Cu6InSn2 (C2/m)

Cu6InSn2 was derived from Au6InSn2 (C2/m) by replacing Au by Cu.

PBEsol: plane-wave DFT (VASP), gave the structure

Computing times, on virtual CPUs of a shared Intel Xeon server
Method | k-points | One run
PBEsol (VASP) | 7×7×4 | 3.3 min on 2 CPUs
One run is the wall time to compute the 9-atom cell from scratch, at fixed geometry with those k-points, plus any analysis of its bands, orbitals and charges, which differs between methods.

The cell's proportions changed by 24% as it relaxed. A machine-learned potential finds that this structure, once disturbed, distorts and gains at least 10 meV per atom. The density of states is a broadened average over interpolated bands, and can be 20% or more from the value at the Fermi level itself.

The crystal is monoclinic (C2/m). Its primitive cell in fractional coordinates:
a, b, c = 4.648, 4.648, 8.917 Å; α, β, γ = 108.87°, 108.87°, 53.24°
In 0 0 0
Sn 0.3125 0.3125 0.3778
Sn 0.6875 0.6875 0.6222
Cu 0.1126 0.1126 0.7663
Cu 0.8874 0.8874 0.2337
Cu 0.3351 0.3351 0.0522
Cu 0.6649 0.6649 0.9478
Cu 0.3967 0.3967 0.7114
Cu 0.6033 0.6033 0.2886

Formation energy (eV/atom): PBEsol gives 0.060
Volume per atom (Å³): PBEsol gives 15.98
Density of states at E_F (states/eV per atom): PBEsol gives 0.31

It has no band gap in PBEsol. The machine-learned potential SevenNet-l3i5 has no result, as it relaxes the parent to another structure.

In PBEsol it is unstable against its elements.